Relaxed structures: Co2PdNi2

Hydrostatic pressure was applied to Co2PdNi2. The atoms and the lattice relaxed at each pressure.

Co2PdNi2 (R-3m), spin-polarized, relaxed in r2SCAN (VASP):
{"group": "R-3m", "cell": {"a": 2.554, "c": 31.027}, "sites": [["Co", "6c", 0, 0, 0.0955], ["Ni", "6c", 0, 0, 0.3012], ["Pd", "3b", 0, 0, 0.5]]}

Co2PdNi2 (R-3m), at 5 GPa, spin-polarized, relaxed in PBEsol (Quantum ESPRESSO):
{"group": "R-3m", "cell": {"a": 2.523, "c": 30.448}, "sites": [["Co", "6c", 0, 0, 0.0955], ["Ni", "6c", 0, 0, 0.3008], ["Pd", "3b", 0, 0, 0.5]]}

Co2PdNi2 (R-3m), at 5 GPa, spin-polarized, relaxed in r2SCAN (VASP):
{"group": "R-3m", "cell": {"a": 2.535, "c": 30.771}, "sites": [["Co", "6c", 0, 0, 0.0955], ["Ni", "6c", 0, 0, 0.3012], ["Pd", "3b", 0, 0, 0.5]]}

Co2PdNi2 (R-3m), at 10 GPa, spin-polarized, relaxed in PBEsol (Quantum ESPRESSO):
{"group": "R-3m", "cell": {"a": 2.507, "c": 30.246}, "sites": [["Co", "6c", 0, 0, 0.0955], ["Ni", "6c", 0, 0, 0.3009], ["Pd", "3b", 0, 0, 0.5]]}

Co2PdNi2 (R-3m), at 10 GPa, spin-polarized, relaxed in r2SCAN (VASP):
{"group": "R-3m", "cell": {"a": 2.518, "c": 30.545}, "sites": [["Co", "6c", 0, 0, 0.0955], ["Ni", "6c", 0, 0, 0.3012], ["Pd", "3b", 0, 0, 0.5]]}

Co2PdNi2 (R-3m), at 20 GPa, spin-polarized, relaxed in PBEsol (Quantum ESPRESSO):
{"group": "R-3m", "cell": {"a": 2.479, "c": 29.888}, "sites": [["Co", "6c", 0, 0, 0.0955], ["Ni", "6c", 0, 0, 0.301], ["Pd", "3b", 0, 0, 0.5]]}

Co2PdNi2 (R-3m), at 20 GPa, spin-polarized, relaxed in r2SCAN (VASP):
{"group": "R-3m", "cell": {"a": 2.489, "c": 30.159}, "sites": [["Co", "6c", 0, 0, 0.0955], ["Ni", "6c", 0, 0, 0.3012], ["Pd", "3b", 0, 0, 0.5]]}
